AgAuIn4 (P4/mmm)

AgAuIn4 was built from NiAuIn4 (P4/mmm) by replacing Ni by Ag.

Our DFT code relaxed the cell in r2SCAN, with our DFT code's soft PAW datasets, plane waves to 500 eV, Gaussian smearing of 0.1 eV. A copy was also relaxed with PBEsol (our DFT code).

Computing times, on virtual CPUs of a shared Intel Xeon server
Method | k-points | One run
r2SCAN (our DFT code) | 8×8×5 | 69 s on 1 CPU
PBEsol (our DFT code) | 8×8×5 | 61 s on 1 CPU
OFR2 (VASP) | 8×8×5 | not given
LAK (VASP) | 8×8×5 | not given
HSE06 (our DFT code) | 7×7×4 | 87 s on 4 CPUs
HSEsol+SOC (our DFT code) | 7×7×4 | 3.9 min on 12 CPUs
One run is the wall time to compute the 6-atom cell from scratch, at fixed geometry with those k-points, plus any analysis of its bands, orbitals and charges, which differs between methods.

The plasma energy is the unscreened one, from the bands' slopes on the Fermi surface, which was sampled on a fine grid of its own, and not on the k-mesh. It is not the plasmon's energy, which is shifted by transitions between bands. Among metals that have been measured, Drude fits to optical data mostly come within 10% of such values for simple and noble metals. They are up to about 40% lower for transition metals and their compounds, and lower still for strongly correlated ones. The mean over directions is a root mean square. Spin-orbit coupling can matter with Au: in tests on metals with 5d elements, it lowered the plasma energy by 5% typically and 17% at most. The resistivity is only the part that phonons cause in a perfect, ordered crystal, by the Boltzmann equation with harmonic phonons and no thermal expansion. In tests, half of 74 compounds measured 1.1 to 2 times r2SCAN's value, or 1.2 to 2.1 times PBEsol's, in part from their defects. A quarter measured more, carbides often several times as much, and a few about a third less than was computed. Spin-orbit coupling is left out, and can matter with Au: in tests with Ta, W, Re, Ir and Pt, leaving it out put the resistivity 4 to 36% low. The mean over directions is the inverse of the mean conductivity, and is near a polycrystal's value.

The crystal is tetragonal (P4/mmm). Its primitive cell in POSCAR format:
AgAuIn4
1.0
4.6585 0 0
0 4.6585 0
0 0 6.5864
Ag In Au
1 4 1
Direct
0 0 0
0 0.5 0.2507
0 0.5 0.7493
0.5 0 0.2507
0.5 0 0.7493
0.5 0.5 0.5

Property | r2SCAN | PBEsol
Formation energy (eV/atom) | −0.183 | −0.141
Volume per atom (Å³) | 23.82 | 23.40
Resistivity from phonons at 300 K (mean over directions), in μΩ cm | 8.78 | 8.32
Drude plasma energy (mean over directions), in eV | 7.55 | 7.46

It has no band gap in r2SCAN, and the states at the Fermi level are mainly In p and In s. It has none in HSE06 or HSEsol+SOC either.

At 0 K, r2SCAN finds no imaginary vibration in a supercell of 108 atoms.